Relaxed structures: Li3ClI2

In Li3ClI2, every Li atom was replaced by Na or Ag. Each began in the structure of Li3ClI2, and the atoms and the lattice relaxed within its symmetry.

Li3ClI2 (Imm2), relaxed in HSE06 (VASP):
{"group": "Imm2", "cell": {"a": 4.325, "b": 13.039, "c": 6.024}, "sites": [["Cl", "2b", 0, 0.5, 0.6982], ["I", "4d", 0, 0.1629, 0.703], ["Li", "2a", 0, 0, 0.0007], ["Li", "4d", 0, 0.3504, 0.9231]]}

Li3ClI2 (Imm2), relaxed in PBEsol (VASP):
{"group": "Imm2", "cell": {"a": 4.289, "b": 12.937, "c": 5.928}, "sites": [["Cl", "2b", 0, 0.5, 0.6957], ["I", "4d", 0, 0.1628, 0.7039], ["Li", "2a", 0, 0, 0.0032], ["Li", "4d", 0, 0.3505, 0.9222]]}

Li3ClI2 (Imm2), relaxed in r2SCAN (VASP):
{"group": "Imm2", "cell": {"a": 4.333, "b": 13.023, "c": 5.97}, "sites": [["Cl", "2b", 0, 0.5, 0.6972], ["I", "4d", 0, 0.1624, 0.7029], ["Li", "2a", 0, 0, 0.0033], ["Li", "4d", 0, 0.3501, 0.9223]]}

Li3ClI2 (Imm2), relaxed in SCAN+rVV10 (VASP):
{"group": "Imm2", "cell": {"a": 4.32, "b": 12.979, "c": 5.866}, "sites": [["Cl", "2b", 0, 0.5, 0.3049], ["I", "4d", 0, 0.1621, 0.2964], ["Li", "2a", 0, 0, 0.9932], ["Li", "4d", 0, 0.3506, 0.079]]}

Na3ClI2 (Imm2), relaxed in r2SCAN (VASP):
{"group": "Imm2", "cell": {"a": 4.859, "b": 14.738, "c": 6.421}, "sites": [["Cl", "2b", 0, 0.5, 0.305], ["I", "4d", 0, 0.1618, 0.295], ["Na", "2a", 0, 0, 0.9958], ["Na", "4d", 0, 0.3477, 0.0791]]}

Ag3ClI2 (Imm2), relaxed in r2SCAN (VASP):
{"group": "Imm2", "cell": {"a": 4.565, "b": 13.683, "c": 6.197}, "sites": [["Ag", "2a", 0, 0, 0.9877], ["Ag", "4d", 0, 0.34, 0.9308], ["Cl", "2b", 0, 0.5, 0.6988], ["I", "4d", 0, 0.1618, 0.7014]]}

Ag3ClI2 (Imm2), relaxed in SCAN+rVV10 (VASP):
{"group": "Imm2", "cell": {"a": 4.58, "b": 13.732, "c": 5.931}, "sites": [["Ag", "2a", 0, 0, 0.993], ["Ag", "4d", 0, 0.3386, 0.9282], ["Cl", "2b", 0, 0.5, 0.6997], ["I", "4d", 0, 0.1609, 0.7009]]}
